Relaxed structures: NbWAs2P2

A uniaxial stress strained NbWAs2P2 along [001]. Positive strain is tensile. Indices refer to the conventional cell of the ordered crystal (Cm). The atoms and the rest of the lattice relaxed, so that the only stress is the imposed one.

NbWAs2P2 (Cm), relaxed in r2SCAN (VASP):
{"group": "Cm", "cell": {"a": 8.924, "b": 3.324, "c": 7.621, "beta": 118.12}, "sites": [["As", "2a", 0.142, 0, 0.5264], ["As", "2a", 0.3515, 0.5, 0.4625], ["Nb", "2a", 0.3475, 0.5, 0.8105], ["P", "2a", 0.101, 0.5, 0.9081], ["P", "2a", 0.4051, 0, 0.1025], ["W", "2a", 0.1529, 0, 0.19]]}

NbWAs2P2 (Cm), relaxed in PBEsol (GPAW):
{"group": "Cm", "cell": {"a": 8.898, "b": 3.249, "c": 7.615, "beta": 117.87}, "sites": [["As", "2a", 0.1422, 0, 0.5269], ["As", "2a", 0.3516, 0.5, 0.4634], ["Nb", "2a", 0.3491, 0.5, 0.8097], ["P", "2a", 0.1026, 0.5, 0.906], ["P", "2a", 0.4036, 0, 0.1041], ["W", "2a", 0.1509, 0, 0.19]]}

NbWAs2P2 (Cm), -3% uniaxial strain along [001], relaxed in r2SCAN (VASP):
{"group": "Cm", "cell": {"a": 8.939, "b": 3.368, "c": 7.391, "beta": 117.55}, "sites": [["As", "2a", 0.1417, 0, 0.5296], ["As", "2a", 0.3518, 0.5, 0.4602], ["Nb", "2a", 0.3472, 0.5, 0.8124], ["P", "2a", 0.0992, 0.5, 0.9045], ["P", "2a", 0.4059, 0, 0.1047], ["W", "2a", 0.1542, 0, 0.1886]]}

NbWAs2P2 (Cm), -3% uniaxial strain along [001], relaxed in PBEsol (GPAW):
{"group": "Cm", "cell": {"a": 8.911, "b": 3.295, "c": 7.386, "beta": 117.31}, "sites": [["As", "2a", 0.1425, 0, 0.5306], ["As", "2a", 0.3515, 0.5, 0.4608], ["Nb", "2a", 0.3487, 0.5, 0.8121], ["P", "2a", 0.1002, 0.5, 0.9014], ["P", "2a", 0.4049, 0, 0.107], ["W", "2a", 0.1521, 0, 0.188]]}

NbWAs2P2 (Cm), -1.5% uniaxial strain along [001], relaxed in r2SCAN (VASP):
{"group": "Cm", "cell": {"a": 8.93, "b": 3.347, "c": 7.505, "beta": 117.83}, "sites": [["As", "2a", 0.1419, 0, 0.5279], ["As", "2a", 0.3516, 0.5, 0.4614], ["Nb", "2a", 0.3473, 0.5, 0.8115], ["P", "2a", 0.1002, 0.5, 0.9063], ["P", "2a", 0.4055, 0, 0.1035], ["W", "2a", 0.1536, 0, 0.1892]]}

NbWAs2P2 (Cm), -1.5% uniaxial strain along [001], relaxed in PBEsol (GPAW):
{"group": "Cm", "cell": {"a": 8.902, "b": 3.272, "c": 7.501, "beta": 117.59}, "sites": [["As", "2a", 0.1424, 0, 0.5287], ["As", "2a", 0.3515, 0.5, 0.4622], ["Nb", "2a", 0.3489, 0.5, 0.811], ["P", "2a", 0.1015, 0.5, 0.9037], ["P", "2a", 0.4042, 0, 0.1054], ["W", "2a", 0.1516, 0, 0.189]]}

NbWAs2P2 (Cm), +1.5% uniaxial strain along [001], relaxed in r2SCAN (VASP):
{"group": "Cm", "cell": {"a": 8.924, "b": 3.302, "c": 7.733, "beta": 118.42}, "sites": [["As", "2a", 0.1419, 0, 0.5248], ["As", "2a", 0.3517, 0.5, 0.4635], ["Nb", "2a", 0.3474, 0.5, 0.8093], ["P", "2a", 0.1017, 0.5, 0.9097], ["P", "2a", 0.405, 0, 0.1017], ["W", "2a", 0.1524, 0, 0.1909]]}

NbWAs2P2 (Cm), +1.5% uniaxial strain along [001], relaxed in PBEsol (GPAW):
{"group": "Cm", "cell": {"a": 8.897, "b": 3.231, "c": 7.729, "beta": 118.26}, "sites": [["As", "2a", 0.1419, 0, 0.5249], ["As", "2a", 0.3519, 0.5, 0.4647], ["Nb", "2a", 0.3489, 0.5, 0.8087], ["P", "2a", 0.1036, 0.5, 0.9082], ["P", "2a", 0.4031, 0, 0.1027], ["W", "2a", 0.1506, 0, 0.1908]]}

NbWAs2P2 (Cm), +3% uniaxial strain along [001], relaxed in r2SCAN (VASP):
{"group": "Cm", "cell": {"a": 8.926, "b": 3.282, "c": 7.848, "beta": 118.77}, "sites": [["As", "2a", 0.1417, 0, 0.5231], ["As", "2a", 0.3519, 0.5, 0.4646], ["Nb", "2a", 0.3474, 0.5, 0.8082], ["P", "2a", 0.1022, 0.5, 0.9115], ["P", "2a", 0.4049, 0, 0.1009], ["W", "2a", 0.1518, 0, 0.1917]]}

NbWAs2P2 (Cm), +3% uniaxial strain along [001], relaxed in PBEsol (GPAW):
{"group": "Cm", "cell": {"a": 8.899, "b": 3.218, "c": 7.843, "beta": 118.69}, "sites": [["As", "2a", 0.1418, 0, 0.523], ["As", "2a", 0.3523, 0.5, 0.4659], ["Nb", "2a", 0.3487, 0.5, 0.808], ["P", "2a", 0.1043, 0.5, 0.9104], ["P", "2a", 0.4025, 0, 0.1011], ["W", "2a", 0.1505, 0, 0.1915]]}

NbWAs2P2 (Cm), +3% uniaxial strain along [001], other dimensions held, relaxed in r2SCAN (VASP):
{"group": "Cm", "cell": {"a": 8.985, "b": 3.325, "c": 7.848, "beta": 118.83}, "sites": [["As", "2a", 0.1422, 0, 0.5237], ["As", "2a", 0.3514, 0.5, 0.4637], ["Nb", "2a", 0.3474, 0.5, 0.8092], ["P", "2a", 0.1015, 0.5, 0.9117], ["P", "2a", 0.4056, 0, 0.1006], ["W", "2a", 0.152, 0, 0.191]]}

NbWAs2P2 (Cm), +3% uniaxial strain along [001], other dimensions held, relaxed in PBEsol (GPAW):
{"group": "Cm", "cell": {"a": 8.957, "b": 3.249, "c": 7.844, "beta": 118.58}, "sites": [["As", "2a", 0.1422, 0, 0.5237], ["As", "2a", 0.3516, 0.5, 0.4649], ["Nb", "2a", 0.3489, 0.5, 0.8086], ["P", "2a", 0.1036, 0.5, 0.9105], ["P", "2a", 0.4034, 0, 0.1013], ["W", "2a", 0.1502, 0, 0.191]]}
